Relaxed structures: Al5P2AsSb2

One point defect at a time was put into Al5P2AsSb2: As-on-P antisite; As-on-Sb antisite. The perfect cell has 70 atoms. Its lattice was held, and the atoms relaxed.

A neutral As-on-P antisite in Al5P2AsSb2 (Imm2), 70-atom cell, relaxed in HSE06:
70
Lattice="4.0908 0 -11.5604 -6.1362 -10.2375 -2.8901 -6.1362 10.2375 -2.8901" pbc="T T T"
As -8.175 0 -15.887
Al -6.14 -4.298 -14.59
Al -6.145 4.291 -14.581
Al -6.135 -0.002 -14.499
Al -2.04 -8.122 -14.278
Al -2.045 8.118 -14.279
P -2.048 -6.092 -13.013
Sb -6.136 -2.169 -13.012
Sb -2.045 -2.168 -13.012
Sb -6.142 2.162 -13.01
Sb -2.039 2.166 -13.018
P -2.047 6.09 -13.013
Al -4.091 -5.941 -11.701
Al -4.093 5.939 -11.704
Al -8.181 -2.116 -11.388
Al -4.09 -2.116 -11.39
Al -0.006 -2.111 -11.38
Al -8.192 2.106 -11.396
Al -4.086 2.11 -11.402
Al 0 2.117 -11.388
Sb -4.097 -8.073 -10.13
P -4.083 -4.147 -10.126
P 0 -4.147 -10.123
As -8.183 -0.003 -10.1
As -4.098 0.002 -10.107
As -0.006 0.004 -10.097
P -4.082 4.137 -10.138
P 0 4.147 -10.123
Sb -4.08 8.076 -10.136
Al -6.122 -4.295 -8.811
Al -2.042 -4.299 -8.812
Al -6.136 4.254 -8.849
Al -2.044 4.294 -8.811
Al -10.226 0 -8.718
Al -6.138 -0.007 -8.718
Al -2.056 0.005 -8.724
Al 2.05 0.002 -8.731
P -6.134 -6.084 -7.23
P -2.055 -6.102 -7.247
Sb -10.219 -2.162 -7.222
Sb -6.136 -2.171 -7.229
Sb -2.056 -2.162 -7.244
Sb -10.224 2.168 -7.232
Sb -6.136 2.157 -7.232
Sb -2.047 2.169 -7.232
As -6.136 6.101 -7.229
P -2.023 6.089 -7.235
Al -4.09 -5.943 -5.918
Al -4.033 5.937 -5.887
Al -8.178 -2.111 -5.6
Al -4.091 -2.116 -5.607
Al 0 -2.051 -5.646
Al -8.182 2.116 -5.607
Al -4.089 2.117 -5.609
Al 0 2.131 -5.609
P -8.188 -4.146 -4.341
P -4.113 -4.148 -4.342
As -8.177 0.004 -4.315
As -4.088 0 -4.322
As 0 0.026 -4.317
P -8.192 4.137 -4.327
P -4.08 4.137 -4.328
Al -6.15 -4.297 -3.028
Al -2.102 -4.3 -2.995
Al -6.136 4.298 -3.029
Al -2.039 4.292 -3.019
Al -6.13 -0.002 -2.938
Al -2.047 0.001 -2.938
Sb -2.054 -2.161 -1.44
Sb -2.041 2.164 -1.445

A neutral As-on-P antisite in Al5P2AsSb2 (Imm2), 70-atom cell, relaxed in PBEsol:
70
Lattice="4.086 0 -11.5355 -6.1289 -10.2218 -2.8839 -6.1289 10.2218 -2.8839" pbc="T T T"
As -8.165 0 -15.852
Al -6.138 4.292 -14.555
Al -6.127 -0.002 -14.464
Al -2.037 -8.11 -14.244
Al -2.043 8.106 -14.245
P -2.045 -6.083 -12.983
Sb -6.129 -2.175 -12.986
Sb -2.042 -2.174 -12.986
Sb -6.136 2.167 -12.982
Sb -2.035 2.171 -12.993
P -2.045 6.082 -12.983
Al -4.087 -5.923 -11.683
Al -4.088 5.92 -11.684
Al -0.005 5.921 -11.68
Al -8.172 -2.112 -11.36
Al -4.085 -2.112 -11.362
Al -0.006 -2.106 -11.352
Al -8.184 2.101 -11.368
Al -4.081 2.106 -11.376
Al 0.001 2.112 -11.36
Sb -4.093 -8.053 -10.112
P -4.075 -4.139 -10.103
P -0.001 -4.139 -10.1
As -8.174 -0.004 -10.076
As -4.094 0.002 -10.085
As -0.007 0.004 -10.073
P -4.076 4.128 -10.115
P -0.002 4.138 -10.099
Sb -4.075 8.054 -10.116
Al -6.112 -4.297 -8.799
Al -2.038 -4.302 -8.799
Al -6.129 4.258 -8.836
Al -2.043 4.297 -8.797
Al -10.214 -0.001 -8.695
Al -6.131 -0.008 -8.694
Al -2.055 0.006 -8.701
Al 2.048 0.001 -8.71
P -6.128 -6.075 -7.213
P -2.053 -6.095 -7.229
Sb -10.207 -2.167 -7.208
Sb -6.129 -2.177 -7.216
Sb -2.054 -2.168 -7.231
Sb -10.211 2.174 -7.219
Sb -6.129 2.163 -7.218
Sb -2.044 2.175 -7.218
As -6.129 6.095 -7.211
P -2.018 6.081 -7.216
Al -4.085 -5.924 -5.912
Al -4.027 5.918 -5.88
Al -8.168 -2.106 -5.584
Al -4.086 -2.113 -5.592
Al 0.001 -2.046 -5.632
Al -8.172 2.112 -5.592
Al -4.085 2.113 -5.594
Al 0 2.128 -5.594
P -8.181 -4.138 -4.33
P -4.109 -4.14 -4.33
As -8.166 0.004 -4.303
As -4.083 -0.001 -4.312
As 0 0.027 -4.306
P -8.184 4.128 -4.315
P -4.074 4.129 -4.316
Al -6.144 -4.3 -3.029
Al -2.101 -4.303 -2.995
Al -6.129 4.301 -3.029
Al -2.036 4.293 -3.017
Al -6.122 -0.002 -2.928
Al -2.044 0 -2.928
Sb -2.051 -2.166 -1.439
Sb -2.038 2.168 -1.443

A neutral As-on-P antisite in Al5P2AsSb2 (Imm2), 70-atom cell, relaxed in r2SCAN:
70
Lattice="4.094 0 -11.569 -6.141 -10.246 -2.8922 -6.141 10.246 -2.8922" pbc="T T T"
As -8.182 0 -15.897
Al -6.145 -4.301 -14.602
Al -6.149 4.295 -14.594
Al -6.139 -0.002 -14.512
Al -2.042 -8.132 -14.286
Al -2.046 8.129 -14.288
P -2.049 -6.099 -13.023
Sb -6.14 -2.171 -13.021
Sb -2.046 -2.17 -13.021
Sb -6.147 2.165 -13.019
Sb -2.04 2.168 -13.027
P -2.049 6.097 -13.023
Al -4.094 -5.946 -11.71
Al -4.096 5.944 -11.713
Al -8.188 -2.114 -11.395
Al -4.093 -2.114 -11.396
Al -0.006 -2.109 -11.387
Al -8.199 2.105 -11.402
Al -4.09 2.109 -11.408
Al 0 2.115 -11.394
Sb -4.1 -8.079 -10.136
P 0 -4.15 -10.131
P -4.088 -4.15 -10.133
As -8.19 -0.003 -10.107
As -4.101 0.002 -10.114
As -0.006 0.003 -10.104
P -4.086 4.14 -10.145
P 0.001 4.15 -10.132
Sb -4.084 8.081 -10.142
Al -6.142 4.26 -8.854
Al -6.129 -4.299 -8.818
Al -2.043 -4.302 -8.821
Al -2.046 4.296 -8.819
Al -10.234 0 -8.727
Al -6.143 -0.006 -8.726
Al -2.059 0.004 -8.733
Al 2.051 0.001 -8.739
P -2.056 -6.105 -7.253
P -6.138 -6.09 -7.236
Sb -10.227 -2.163 -7.227
Sb -6.141 -2.173 -7.234
Sb -2.057 -2.165 -7.249
Sb -10.232 2.169 -7.237
Sb -6.141 2.16 -7.236
Sb -2.049 2.17 -7.237
As -6.14 6.106 -7.235
P -2.026 6.095 -7.243
Al -4.092 -5.948 -5.923
Al -4.039 5.942 -5.894
Al -8.185 -2.109 -5.602
Al -4.094 -2.113 -5.61
Al 0 -2.054 -5.647
Al -8.188 2.114 -5.61
Al -4.093 2.115 -5.611
Al -0.001 2.129 -5.611
P -8.193 -4.15 -4.344
P -4.114 -4.15 -4.347
As -8.183 0.003 -4.318
As -4.091 0 -4.325
As 0 0.025 -4.32
P -8.197 4.139 -4.331
P -4.085 4.139 -4.332
Al -6.153 -4.301 -3.03
Al -2.101 -4.304 -3
Al -6.14 4.302 -3.031
Al -2.041 4.295 -3.023
Al -6.135 -0.001 -2.943
Al -2.048 0.001 -2.942
Sb -2.055 -2.162 -1.441
Sb -2.043 2.166 -1.445

A neutral As-on-Sb antisite in Al5P2AsSb2 (Imm2), 70-atom cell, relaxed in HSE06:
70
Lattice="4.0908 0 -11.5604 -6.1362 -10.2375 -2.8901 -6.1362 10.2375 -2.8901" pbc="T T T"
As -8.203 -0.022 -15.916
Al -6.151 -4.284 -14.606
Al -6.137 4.298 -14.588
Al -6.153 -0.012 -14.524
Al -2.156 8.119 -14.372
Al -2.051 -8.121 -14.28
P -2.051 -6.092 -13.011
Sb -6.119 -2.165 -13.015
Sb -2.014 -2.166 -13.015
Sb -6.146 2.158 -13.026
Sb -2.05 2.167 -13.01
P -2.068 6.114 -13.043
Al -4.101 -5.942 -11.699
Al -4.092 5.941 -11.706
Al 0.108 -2.118 -11.484
Al -8.171 -2.116 -11.391
Al -4.067 -2.115 -11.389
Al -8.184 2.123 -11.389
Al -4.102 2.118 -11.39
Al 0.003 2.115 -11.39
P 0.021 -4.122 -10.153
Sb -4.104 -8.075 -10.113
P -4.087 -4.146 -10.123
As -8.179 0.003 -10.102
As -4.088 0.001 -10.1
As 0.021 -0.023 -10.136
P -4.103 4.152 -10.118
P -0.009 4.153 -10.135
Sb -4.086 8.071 -10.122
Al -6.134 -4.299 -8.807
Al -2.029 -4.279 -8.822
Al -6.144 4.307 -8.785
Al -2.049 4.293 -8.811
Al -10.224 -0.002 -8.719
Al -6.135 0.001 -8.715
Al -2.026 -0.014 -8.739
Al 2.045 0.001 -8.725
P -6.125 -6.089 -7.221
P -2.035 -6.078 -7.238
Sb -6.154 -2.168 -7.228
Sb -2.047 -2.164 -7.227
Sb -10.226 2.172 -7.233
Sb -6.121 2.165 -7.217
Sb -2.033 2.155 -7.238
P -6.15 6.111 -7.202
P -2.043 6.088 -7.234
Al -4.071 -5.924 -5.904
Al -4.088 5.942 -5.918
Al -8.207 -2.117 -5.606
Al -4.102 -2.114 -5.605
Al 0.006 -2.114 -5.603
Al -8.181 2.145 -5.611
Al -4.068 2.096 -5.593
Al -0.009 2.104 -5.581
P -8.187 -4.157 -4.346
P -4.077 -4.126 -4.315
As -8.187 0.013 -4.329
As -4.069 -0.021 -4.285
As -0.022 -0.02 -4.283
P -4.086 4.14 -4.344
P -8.182 4.184 -4.339
Sb -4.124 8.069 -4.341
Al -6.14 -4.294 -3.029
Al -6.137 4.296 -3.028
Al -2.043 4.277 -3.029
Al -2.046 -4.187 -2.949
Al -6.142 -0.001 -2.942
Al -2.046 -0.119 -2.849
Sb -2.046 2.128 -1.458
As -2.046 -2.172 -1.448

A neutral As-on-Sb antisite in Al5P2AsSb2 (Imm2), 70-atom cell, relaxed in PBEsol:
70
Lattice="4.086 0 -11.5355 -6.1289 -10.2218 -2.8839 -6.1289 10.2218 -2.8839" pbc="T T T"
As -8.193 -0.024 -15.883
Al -6.13 4.299 -14.562
Al -6.147 -0.013 -14.491
Al -2.156 8.106 -14.341
Al -2.048 -8.11 -14.246
P -2.049 -6.084 -12.981
Sb -6.109 -2.17 -12.988
Sb -2.011 -2.171 -12.988
Sb -6.14 2.16 -13.001
Sb -2.048 2.173 -12.981
P -2.065 6.107 -13.013
Al -4.098 -5.924 -11.68
Al -4.088 5.923 -11.687
Al -0.015 5.937 -11.698
Al 0.111 -2.114 -11.46
Al -8.16 -2.112 -11.364
Al -4.06 -2.111 -11.36
Al -8.174 2.119 -11.362
Al -4.1 2.114 -11.362
Al 0.004 2.11 -11.362
Sb -4.102 -8.055 -10.092
P -4.081 -4.138 -10.099
P 0.02 -4.112 -10.13
As -8.169 0.004 -10.08
As -4.083 0.001 -10.076
As 0.022 -0.025 -10.115
P -4.099 4.144 -10.094
P -0.011 4.146 -10.113
Sb -4.079 8.05 -10.103
Al -6.126 -4.302 -8.794
Al -2.026 -4.28 -8.809
Al -6.137 4.309 -8.77
Al -2.048 4.295 -8.798
Al -10.212 -0.002 -8.697
Al -6.128 0.002 -8.693
Al -2.021 -0.015 -8.717
Al 2.043 0.002 -8.703
P -6.117 -6.08 -7.202
P -2.03 -6.07 -7.221
Sb -6.15 -2.174 -7.215
Sb -2.045 -2.169 -7.212
Sb -10.214 2.177 -7.221
Sb -6.112 2.169 -7.202
Sb -2.028 2.159 -7.225
P -6.145 6.103 -7.184
P -2.04 6.08 -7.216
Al -4.064 -5.905 -5.898
Al -4.083 5.924 -5.911
Al -8.199 -2.112 -5.589
Al -4.1 -2.109 -5.59
Al 0.007 -2.11 -5.589
Al -8.171 2.142 -5.597
Al -4.06 2.089 -5.577
Al -0.009 2.099 -5.563
P -8.178 -4.15 -4.335
P -4.071 -4.119 -4.303
As -8.177 0.015 -4.319
As -4.063 -0.021 -4.272
As -0.024 -0.02 -4.271
P -4.081 4.132 -4.334
P -8.173 4.177 -4.329
Sb -4.12 8.048 -4.332
Al -6.134 -4.297 -3.028
Al -6.129 4.297 -3.027
Al -2.04 4.279 -3.029
Al -2.044 -4.185 -2.945
Al -6.136 0 -2.932
Al -2.044 -0.122 -2.836
Sb -2.044 2.132 -1.459
As -2.043 -2.175 -1.447

A neutral As-on-Sb antisite in Al5P2AsSb2 (Imm2), 70-atom cell, relaxed in r2SCAN:
70
Lattice="4.094 0 -11.569 -6.141 -10.246 -2.8922 -6.141 10.246 -2.8922" pbc="T T T"
As -8.21 -0.023 -15.929
Al -6.156 -4.287 -14.619
Al -6.142 4.301 -14.601
Al -6.158 -0.012 -14.538
Al -2.16 8.13 -14.384
Al -2.052 -8.132 -14.289
P -2.07 6.122 -13.054
P -2.054 -6.098 -13.021
Sb -6.122 -2.167 -13.024
Sb -2.015 -2.169 -13.024
Sb -6.151 2.159 -13.036
Sb -2.052 2.17 -13.018
Al -4.105 -5.947 -11.709
Al -4.095 5.945 -11.714
Al 0.11 -2.116 -11.494
Al -8.177 -2.114 -11.398
Al -4.069 -2.114 -11.395
Al -8.19 2.12 -11.396
Al -4.106 2.116 -11.397
Al 0.003 2.114 -11.397
P 0.023 -4.124 -10.162
Sb -4.109 -8.081 -10.118
P -4.09 -4.149 -10.129
As -8.185 0.003 -10.109
As -4.091 0.001 -10.107
As 0.022 -0.023 -10.145
P -4.109 4.153 -10.124
P -0.01 4.157 -10.144
Sb -4.088 8.078 -10.129
Al -6.14 -4.303 -8.813
Al -2.03 -4.28 -8.832
Al -6.151 4.311 -8.791
Al -2.052 4.296 -8.82
Al -10.232 -0.002 -8.728
Al -6.14 0.002 -8.724
Al -2.027 -0.014 -8.749
Al 2.047 0.002 -8.733
P -6.126 -6.094 -7.226
P -2.036 -6.083 -7.247
Sb -6.161 -2.17 -7.233
Sb -2.049 -2.166 -7.232
Sb -10.233 2.174 -7.239
Sb -6.125 2.166 -7.221
Sb -2.034 2.157 -7.244
P -6.155 6.118 -7.207
P -2.044 6.093 -7.241
Al -4.072 -5.928 -5.907
Al -4.091 5.946 -5.923
Al -8.215 -2.115 -5.608
Al -4.107 -2.11 -5.608
Al 0.006 -2.111 -5.606
Al -8.186 2.144 -5.614
Al -4.069 2.092 -5.594
Al -0.011 2.101 -5.582
P -8.194 -4.161 -4.35
P -4.08 -4.126 -4.317
As -8.193 0.015 -4.332
As -4.071 -0.021 -4.285
As -0.023 -0.021 -4.284
P -4.087 4.142 -4.348
P -8.188 4.187 -4.342
Sb -4.128 8.075 -4.343
Al -6.146 -4.299 -3.033
Al -2.048 -4.19 -2.95
Al -6.141 4.299 -3.031
Al -2.042 4.28 -3.033
Al -6.148 0 -2.947
Al -2.048 -0.121 -2.85
Sb -2.048 2.131 -1.459
As -2.047 -2.177 -1.449
